Relaxed structures: Fe2CoSn3

In Fe2CoSn3, one Co atom in 6 was replaced by Ga, Pd or Pt. All runs used one cell of 36 atoms, in which the atoms and the lattice relaxed.

Fe2CoSn3 (Cmmm), spin-polarized, relaxed in r2SCAN:
{"group": "Cmmm", "cell": {"a": 5.289, "b": 9.185, "c": 4.507}, "sites": [["Co", "2a", 0, 0, 0], ["Fe", "4e", 0.25, 0.25, 0], ["Sn", "2b", 0, 0.5, 0], ["Sn", "4j", 0, 0.1675, 0.5]]}

Ga substituting for Co in Fe2CoSn3 (Cmmm), 1 in 6, spin-polarized, relaxed in r2SCAN:
{"group": "Cmmm", "cell": {"a": 9.195, "b": 15.954, "c": 9.066}, "sites": [["Co", "2d", 0, 0, 0.5], ["Co", "4i", 0, 0.3366, 0], ["Co", "4j", 0, 0.333, 0.5], ["Fe", "4e", 0.25, 0.25, 0], ["Fe", "4f", 0.25, 0.25, 0.5], ["Fe", "8p", 0.2468, 0.0831, 0], ["Fe", "8q", 0.246, 0.4134, 0.5], ["Ga", "2a", 0, 0, 0], ["Sn", "2b", 0, 0.5, 0], ["Sn", "2c", 0, 0.5, 0.5], ["Sn", "4i", 0, 0.1726, 0], ["Sn", "4j", 0, 0.1662, 0.5], ["Sn", "8o", 0.1751, 0, 0.2584], ["Sn", "16r", 0.1675, 0.3328, 0.249]]}

Ga substituting for Co in Fe2CoSn3 (Cmmm), 1 in 6, spin-polarized, relaxed in PBEsol:
{"group": "Cmmm", "cell": {"a": 9.181, "b": 15.49, "c": 8.62}, "sites": [["Co", "2d", 0, 0, 0.5], ["Co", "4i", 0, 0.3395, 0], ["Co", "4j", 0, 0.3298, 0.5], ["Fe", "4e", 0.25, 0.25, 0], ["Fe", "4f", 0.25, 0.25, 0.5], ["Fe", "8p", 0.2364, 0.0814, 0], ["Fe", "8q", 0.2441, 0.4125, 0.5], ["Ga", "2a", 0, 0, 0], ["Sn", "2b", 0, 0.5, 0], ["Sn", "2c", 0, 0.5, 0.5], ["Sn", "4i", 0, 0.1771, 0], ["Sn", "4j", 0, 0.1653, 0.5], ["Sn", "8o", 0.172, 0, 0.2656], ["Sn", "16r", 0.1636, 0.3334, 0.2475]]}

Pd substituting for Co in Fe2CoSn3 (Cmmm), 1 in 6, spin-polarized, relaxed in r2SCAN:
{"group": "Cmmm", "cell": {"a": 9.233, "b": 15.95, "c": 9.035}, "sites": [["Co", "2d", 0, 0, 0.5], ["Co", "4i", 0, 0.3349, 0], ["Co", "4j", 0, 0.3329, 0.5], ["Fe", "4e", 0.25, 0.25, 0], ["Fe", "4f", 0.25, 0.25, 0.5], ["Fe", "8p", 0.2416, 0.4126, 0], ["Fe", "8q", 0.2499, 0.4166, 0.5], ["Pd", "2a", 0, 0, 0], ["Sn", "2b", 0, 0.5, 0], ["Sn", "2c", 0, 0.5, 0.5], ["Sn", "4i", 0, 0.169, 0], ["Sn", "4j", 0, 0.1662, 0.5], ["Sn", "8o", 0.1731, 0, 0.2502], ["Sn", "16r", 0.1672, 0.3327, 0.251]]}

Pd substituting for Co in Fe2CoSn3 (Cmmm), 1 in 6, spin-polarized, relaxed in PBEsol:
{"group": "Cmmm", "cell": {"a": 9.268, "b": 15.42, "c": 8.558}, "sites": [["Co", "2d", 0, 0, 0.5], ["Co", "4i", 0, 0.3359, 0], ["Co", "4j", 0, 0.3325, 0.5], ["Fe", "4e", 0.25, 0.25, 0], ["Fe", "4f", 0.25, 0.25, 0.5], ["Fe", "8p", 0.2471, 0.4158, 0], ["Fe", "8q", 0.248, 0.4152, 0.5], ["Pd", "2a", 0, 0, 0], ["Sn", "2b", 0, 0.5, 0], ["Sn", "2c", 0, 0.5, 0.5], ["Sn", "4i", 0, 0.1724, 0], ["Sn", "4j", 0, 0.166, 0.5], ["Sn", "8o", 0.1695, 0, 0.2556], ["Sn", "16r", 0.1626, 0.3326, 0.2501]]}

Pt substituting for Co in Fe2CoSn3 (Cmmm), 1 in 6, spin-polarized, relaxed in r2SCAN:
{"group": "Cmmm", "cell": {"a": 9.227, "b": 15.965, "c": 9.039}, "sites": [["Co", "2d", 0, 0, 0.5], ["Co", "4i", 0, 0.3353, 0], ["Co", "4j", 0, 0.3331, 0.5], ["Fe", "4e", 0.25, 0.25, 0], ["Fe", "4f", 0.25, 0.25, 0.5], ["Fe", "8p", 0.2419, 0.4129, 0], ["Fe", "8q", 0.2499, 0.0837, 0.5], ["Pt", "2a", 0, 0, 0], ["Sn", "2b", 0, 0.5, 0], ["Sn", "2c", 0, 0.5, 0.5], ["Sn", "4i", 0, 0.1697, 0], ["Sn", "4j", 0, 0.1663, 0.5], ["Sn", "8o", 0.1742, 0, 0.2511], ["Sn", "16r", 0.1675, 0.3326, 0.2509]]}

Pt substituting for Co in Fe2CoSn3 (Cmmm), 1 in 6, spin-polarized, relaxed in PBEsol:
{"group": "Cmmm", "cell": {"a": 9.271, "b": 15.434, "c": 8.561}, "sites": [["Co", "2d", 0, 0, 0.5], ["Co", "4i", 0, 0.3365, 0], ["Co", "4j", 0, 0.3324, 0.5], ["Fe", "4e", 0.25, 0.25, 0], ["Fe", "4f", 0.25, 0.25, 0.5], ["Fe", "8p", 0.2467, 0.4161, 0], ["Fe", "8q", 0.2482, 0.4147, 0.5], ["Pt", "2a", 0, 0, 0], ["Sn", "2b", 0, 0.5, 0], ["Sn", "2c", 0, 0.5, 0.5], ["Sn", "4i", 0, 0.1733, 0], ["Sn", "4j", 0, 0.166, 0.5], ["Sn", "8o", 0.1705, 0, 0.2566], ["Sn", "16r", 0.1625, 0.3325, 0.25]]}
